HfTiAu2Ge2Si2 (P4/nmm)

HfTiAu2Ge2Si2 was modelled from HfCuGeSi (P4/nmm) by replacing Cu by Au, then making a 2 + 2 superlattice of Hf and Ti (001) planes (on the ordered crystal's own axes).

How was it computed?
VASP relaxed the cell in r2SCAN, with PBE PAW potentials (Si, Ti_sv, Ge_d, Hf_pv, Au), a 500 eV cutoff, Gaussian smearing of 0.1 eV. A copy was also relaxed with PBEsol (VASP).

Computing times, on virtual CPUs of a shared Intel Xeon server
Method | k-points | One run
r2SCAN (VASP) | 9×9×2 | 3.6 min on 8 CPUs
PBEsol (VASP) | 9×9×2 | 3.8 min on 4 CPUs
MN15-L (VASP) | 9×9×2 | 16 min on 12 CPUs
One run is the wall time to compute the 16-atom cell from scratch, at fixed geometry with those k-points, plus any analysis of its bands, orbitals and charges, which differs between methods.

A machine-learned potential finds that this structure, once disturbed, distorts and gains at least 6 meV per atom. Optical values are for the mean permittivity over polarisations, from direct transitions, broadened by 0.1 eV or more, and lack excitons, local fields and phonons. They have a k-mesh of their own (14×14×4), which can leave them a few per cent off. Free electrons have Gaussian fillings of 0.2 eV here, and an assumed damping of 0.1 eV. In tests on known metals, the reflectance of orange or red light was typically 5 points off, but up to 30 in coloured ones such as copper and gold. In tests on known crystals, the index and extinction at 193 nm were typically 0.1 off, and at times 0.6. The density of states is a broadened average over interpolated bands, and can be 20% or more from the value at the Fermi level itself.

Where are the atoms?
The crystal is tetragonal (P4/nmm). Its primitive cell in POSCAR format:
HfTiAu2Ge2Si2
1.0
3.8397 0 0
0 3.8397 0
0 0 18.1692
Si Au Ge Ti Hf
4 4 4 2 2
Direct
0.5 0 0.3921
0.5 0 0.905
0 0.5 0.1079
0 0.5 0.595
0 0 0.0071
0 0 0.4929
0.5 0.5 0.0071
0.5 0.5 0.4929
0 0 0.25
0 0 0.75
0.5 0.5 0.25
0.5 0.5 0.75
0.5 0 0.1393
0 0.5 0.3607
0.5 0 0.6327
0 0.5 0.8673

What does the calculation predict?
Property | r2SCAN | PBEsol
Formation energy (eV/atom) | −0.264 | −0.374
Volume per atom (Å³) | 16.74 | 16.38
Reflectance at 589 nm (%) | 60.5 | 62.0
Refractive index at 589 nm | 3.34 | 3.23
Extinction coefficient at 193 nm | 2.38 | 2.55
Density of states within 0.4 eV of E_F (states/eV per atom) | 0.43 | 0.46

It has no band gap in r2SCAN.